Relaxed structures: TaFe2Al

One point defect at a time was put into TaFe2Al: Ta vacancy; Fe vacancy. The perfect cell has 32 atoms. Its lattice was held, and the atoms relaxed.

TaFe2Al (P4/mmm), relaxed in r2SCAN+rVV10:
{"group": "P4/mmm", "cell": {"a": 2.967, "c": 5.773}, "sites": [["Al", "1c", 0.5, 0.5, 0], ["Fe", "2g", 0, 0, 0.2486], ["Ta", "1d", 0.5, 0.5, 0.5]]}

A neutral Ta vacancy in TaFe2Al (P4/mmm), 32-atom cell, relaxed in r2SCAN:
{"group": "I4/mmm", "cell": {"a": 8.411, "c": 11.572}, "sites": [["Al", "4d", 0, 0.5, 0.25], ["Al", "4e", 0, 0, 0.2457], ["Al", "8f", 0.25, 0.25, 0.25], ["Fe", "16n", 0, 0.2493, 0.3744], ["Fe", "16n", 0, 0.2504, 0.129], ["Ta", "2b", 0, 0, 0.5], ["Ta", "4c", 0, 0.5, 0], ["Ta", "8h", 0.2403, 0.2403, 0]]}

A neutral Ta vacancy in TaFe2Al (P4/mmm), 32-atom cell, relaxed in PBEsol:
{"group": "I4/mmm", "cell": {"a": 8.389, "c": 11.503}, "sites": [["Al", "4d", 0, 0.5, 0.25], ["Al", "4e", 0, 0, 0.2454], ["Al", "8f", 0.25, 0.25, 0.25], ["Fe", "16n", 0, 0.2493, 0.374], ["Fe", "16n", 0, 0.2503, 0.129], ["Ta", "2b", 0, 0, 0.5], ["Ta", "4c", 0, 0.5, 0], ["Ta", "8h", 0.2405, 0.2405, 0]]}

A neutral Ta vacancy in TaFe2Al (P4/mmm), 32-atom cell, relaxed in r2SCAN+rVV10:
{"group": "I4/mmm", "cell": {"a": 8.391, "c": 11.546}, "sites": [["Al", "4d", 0, 0.5, 0.25], ["Al", "4e", 0, 0, 0.2457], ["Al", "8f", 0.25, 0.25, 0.25], ["Fe", "16n", 0, 0.2493, 0.3744], ["Fe", "16n", 0, 0.2502, 0.129], ["Ta", "2b", 0, 0, 0.5], ["Ta", "4c", 0, 0.5, 0], ["Ta", "8h", 0.2403, 0.2403, 0]]}

A neutral Fe vacancy in TaFe2Al (P4/mmm), 32-atom cell, relaxed in r2SCAN:
{"group": "I4mm", "cell": {"a": 8.411, "c": 11.572}, "sites": [["Al", "8d", 0, 0.2432, 0.4977], ["Al", "8d", 0, 0.2498, 0.0002], ["Fe", "2a", 0, 0, 0.1257], ["Fe", "2a", 0, 0, 0.6307], ["Fe", "2a", 0, 0, 0.8777], ["Fe", "4b", 0, 0.5, 0.1248], ["Fe", "4b", 0, 0.5, 0.3771], ["Fe", "8c", 0.2491, 0.2491, 0.8741], ["Fe", "8c", 0.2491, 0.2491, 0.623], ["Ta", "8d", 0, 0.2462, 0.2516], ["Ta", "8d", 0, 0.2504, 0.7499]]}

A neutral Fe vacancy in TaFe2Al (P4/mmm), 32-atom cell, relaxed in PBEsol:
{"group": "I4mm", "cell": {"a": 8.389, "c": 11.503}, "sites": [["Al", "8d", 0, 0.2417, 0.4975], ["Al", "8d", 0, 0.2498, 0.0002], ["Fe", "2a", 0, 0, 0.1254], ["Fe", "2a", 0, 0, 0.6307], ["Fe", "2a", 0, 0, 0.8783], ["Fe", "4b", 0, 0.5, 0.1243], ["Fe", "4b", 0, 0.5, 0.3777], ["Fe", "8c", 0.249, 0.249, 0.6226], ["Fe", "8c", 0.2493, 0.2493, 0.8748], ["Ta", "8d", 0, 0.2466, 0.2513], ["Ta", "8d", 0, 0.2505, 0.75]]}

A neutral Fe vacancy in TaFe2Al (P4/mmm), 32-atom cell, relaxed in r2SCAN+rVV10:
{"group": "I4mm", "cell": {"a": 8.391, "c": 11.546}, "sites": [["Al", "8d", 0, 0.2429, 0.4976], ["Al", "8d", 0, 0.2498, 0.0002], ["Fe", "2a", 0, 0, 0.1255], ["Fe", "2a", 0, 0, 0.6305], ["Fe", "2a", 0, 0, 0.8778], ["Fe", "4b", 0, 0.5, 0.1246], ["Fe", "4b", 0, 0.5, 0.3772], ["Fe", "8c", 0.2491, 0.2491, 0.8743], ["Fe", "8c", 0.2492, 0.2492, 0.6229], ["Ta", "8d", 0, 0.2461, 0.2517], ["Ta", "8d", 0, 0.2504, 0.7499]]}
